Mg2ZrRh (I4/mmm)

The starting structure is a calculated one from the Alexandria database (agm005786500).

How was it computed?
Structure relaxed by r2SCAN in our DFT code. Also run on that structure: the hybrid HSE06 (our DFT code) and the hybrid HISS (our DFT code). Relaxed separately: PBEsol (our DFT code).

Computing times, on virtual CPUs of a shared AMD EPYC server
Method | k-points | One run
r2SCAN (our DFT code) | 8×8×8 | 59 s on 1 CPU
r2SCAN (VASP) | 8×8×8 | not given
PBEsol (our DFT code) | 8×8×8 | 86 s on 1 CPU
r2SCAN+SOC (our DFT code) | 8×8×8 | 72 s on 2 CPUs
HSE06 (our DFT code) | 8×8×8 | 75 s on 12 CPUs
HISS (our DFT code) | 8×8×8 | 50 s on 12 CPUs
One run is the wall time to compute the 8-atom cell from scratch, at fixed geometry with those k-points, plus any analysis of its bands, orbitals and charges, which differs between methods.

HSE06 tends to make a metal's bands too wide and its moments too large, so a GGA is often nearer to measurement. HISS tends to make a metal's bands too wide and its moments too large, so a GGA is often nearer to measurement. HISS is a doubly range-separated hybrid on PBE, with exact exchange only at middle range. The density of states is a broadened average over interpolated bands, and can be 20% or more from the value at the Fermi level itself.

Where are the atoms?
The crystal is tetragonal (I4/mmm). Its primitive cell in extended XYZ format, in Å:
8
Lattice="0 -4.3316 0 -4.3316 0 0 2.1658 -2.1658 -8.3007" pbc="T T T"
Mg 0 -2.166 0
Mg -2.166 0 0
Mg -2.166 -2.166 -5.905
Mg 0 -4.332 -2.396
Zr -2.166 -2.166 -2.477
Zr 0 -4.332 -5.824
Rh -2.166 -4.332 -4.15
Rh 0 -2.166 -4.15

What does the calculation predict?
Property | Method and value
Formation energy (eV/atom) | r2SCAN gives −0.379, PBEsol gives −0.335
Volume per atom (Å³) | r2SCAN gives 19.47, PBEsol gives 19.07
Bulk modulus (GPa) | PBEsol gives 79
Density of states at E_F (states/eV per atom) | r2SCAN gives 0.49, HSE06 gives 0.42, PBEsol gives 0.53, HISS gives 0.40
Shear modulus (GPa) | PBEsol gives 44
Debye temperature from elasticity (K) | PBEsol gives 359
Highest phonon at Γ (cm⁻¹) | PBEsol gives 287

It has no band gap in r2SCAN. It has none in HSE06 or HISS either. The machine-learned potential PET-MAD-S 1.6 has no result, as it relaxes the parent to another structure.

What is known of its stability?
At 0 K, PBEsol finds no imaginary vibration at the zone centre.